Relaxed structures: SrCoZnP

One point defect at a time was put into SrCoZnP: P vacancy; Zn-on-Co antisite. The perfect cell has 32 atoms. Its lattice was held, and the atoms relaxed.

SrCoZnP (P4/nmm), spin-polarized, relaxed in r2SCAN:
{"group": "P4/nmm", "origin": 2, "cell": {"a": 3.781, "c": 11.192}, "sites": [["Co", "2a", 0.25, 0.75, 0], ["P", "2c", 0.25, 0.25, 0.8989], ["Sr", "2c", 0.25, 0.25, 0.2417], ["Zn", "2b", 0.25, 0.75, 0.5]]}

A neutral P vacancy in SrCoZnP (P4/nmm), 32-atom cell, spin-polarized, relaxed in r2SCAN:
{"group": "I4mm", "cell": {"a": 7.563, "c": 22.384}, "sites": [["Co", "8d", 0, 0.2483, 0.9994], ["Co", "8d", 0, 0.2627, 0.502], ["P", "2a", 0, 0, 0.9477], ["P", "4b", 0, 0.5, 0.447], ["P", "8c", 0.2479, 0.2479, 0.5497], ["Sr", "2a", 0, 0, 0.1195], ["Sr", "2a", 0, 0, 0.619], ["Sr", "4b", 0, 0.5, 0.1225], ["Sr", "8c", 0.2499, 0.2499, 0.8794], ["Zn", "8d", 0, 0.2476, 0.2513], ["Zn", "8d", 0, 0.2485, 0.7503]]}

A neutral P vacancy in SrCoZnP (P4/nmm), 32-atom cell, spin-polarized, relaxed in PBEsol:
{"group": "I4mm", "cell": {"a": 7.414, "c": 22.355}, "sites": [["Co", "8d", 0, 0.2477, 0.9994], ["Co", "8d", 0, 0.2539, 0.5008], ["P", "2a", 0, 0, 0.9457], ["P", "4b", 0, 0.5, 0.4475], ["P", "8c", 0.2482, 0.2482, 0.5513], ["Sr", "2a", 0, 0, 0.1206], ["Sr", "2a", 0, 0, 0.6213], ["Sr", "4b", 0, 0.5, 0.1216], ["Sr", "8c", 0.2497, 0.2497, 0.3788], ["Zn", "8d", 0, 0.2487, 0.2511], ["Zn", "8d", 0, 0.2498, 0.7504]]}

A neutral Zn-on-Co antisite in SrCoZnP (P4/nmm), 32-atom cell, spin-polarized, relaxed in r2SCAN:
{"group": "I-4m2", "cell": {"a": 7.563, "c": 22.384}, "sites": [["Co", "2a", 0, 0, 0], ["Co", "4f", 0, 0.5, 0.0009], ["Co", "8g", 0.2488, 0.2488, 0], ["P", "8i", 0, 0.2499, 0.0506], ["P", "8i", 0, 0.263, 0.5556], ["Sr", "8i", 0, 0.2467, 0.8777], ["Sr", "8i", 0, 0.2505, 0.3786], ["Zn", "2b", 0, 0, 0.5], ["Zn", "2c", 0, 0.5, 0.25], ["Zn", "2d", 0, 0.5, 0.75], ["Zn", "4e", 0, 0, 0.2506], ["Zn", "8h", 0.2488, 0.2512, 0.25]]}

A neutral Zn-on-Co antisite in SrCoZnP (P4/nmm), 32-atom cell, spin-polarized, relaxed in PBEsol:
{"group": "I-4m2", "cell": {"a": 7.414, "c": 22.355}, "sites": [["Co", "2b", 0, 0, 0.5], ["Co", "4f", 0, 0.5, 0.5014], ["Co", "8g", 0.2497, 0.2497, 0.5], ["P", "8i", 0, 0.2485, 0.5526], ["P", "8i", 0, 0.2632, 0.0571], ["Sr", "8i", 0, 0.2459, 0.3771], ["Sr", "8i", 0, 0.2503, 0.878], ["Zn", "2a", 0, 0, 0], ["Zn", "2c", 0, 0.5, 0.25], ["Zn", "2d", 0, 0.5, 0.75], ["Zn", "4e", 0, 0, 0.249], ["Zn", "8h", 0.2494, 0.2506, 0.75]]}
